Monoclinic Sr4Ni4Sn2Si5Ge from first principles

This crystal was built from SrNiSi2 (Cmcm) by replacing 25% of the Si by Sn in an ordered pattern, then replacing 16.7% of the Si by Ge in an ordered pattern.

r2SCAN: meta-GGA DFT (our DFT code), gave the structure
HSE06: hybrid DFT (our DFT code), at the r2SCAN geometry
PBEsol: plane-wave DFT (our DFT code), relaxed for itself

Computing times, on virtual CPUs of a shared AMD EPYC server
Method | k-points | One run
r2SCAN (our DFT code) | 6×6×4 | 2.6 min on 2 CPUs
r2SCAN (VASP) | 6×6×4 | not given
PBEsol (our DFT code) | 6×6×4 | 3 min on 1 CPU
r2SCAN (our DFT code, second run) | 6×6×4 | 97 s on 2 CPUs
HSE06 (our DFT code) | 6×6×4 | 1.8 min on 12 CPUs
HSEsol (our DFT code) | 6×6×4 | 1.7 min on 12 CPUs
One run is the wall time to compute the 16-atom cell from scratch, at fixed geometry with those k-points, plus any analysis of its bands, orbitals and charges, which differs between methods.

The properties listed below are for a state with no moment on Ni. HSE06 tends to make a metal's bands too wide and its moments too large, so a GGA is often nearer to measurement. The density of states is a broadened average over interpolated bands, and can be 20% or more from the value at the Fermi level itself.

The crystal is monoclinic (Cm). Its primitive cell in extended XYZ format, in Å:
16
Lattice="4.4073 -4.182 -0.0007 -4.4073 -4.182 0.0007 2.1957 0 -8.6387" pbc="T T T"
Sn -2.269 -3.137 -0.769
Sn 4.358 -3.137 -4.327
Ge 2.213 -3.137 -0.646
Si -0.004 -5.302 -7.825
Si 4.404 -5.153 -7.826
Si 0.204 -3.137 -4.315
Si 2.13 -5.124 -4.306
Si 2.13 -1.149 -4.306
Ni -2 -3.137 -3.417
Ni 2.13 -3.137 -3.059
Ni -0.038 -5.096 -5.512
Ni 4.369 -5.359 -5.513
Sr 2.231 -7.319 -6.738
Sr 2.171 -3.137 -6.839
Sr -0.029 -5.189 -1.855
Sr -0.029 -1.084 -1.855

Property | r2SCAN | HSE06 | PBEsol
Formation energy (eV/atom) | −0.505 | n/a | −0.544
Volume per atom (Å³) | 19.90 | n/a | 19.38
Density of states within 0.4 eV of E_F (states/eV per atom) | 0.43 | 0.34 | 0.45

It has no band gap in r2SCAN. It has none in HSE06 or HSEsol either.

At 0 K, the machine-learned potential SevenNet-0 finds no imaginary vibration in a supercell of 64 atoms. Its r2SCAN energy of mixing from Sr2Ni2SnSi3 and Sr2Ni2SnGe3 in the Cm structure is −4 meV/atom.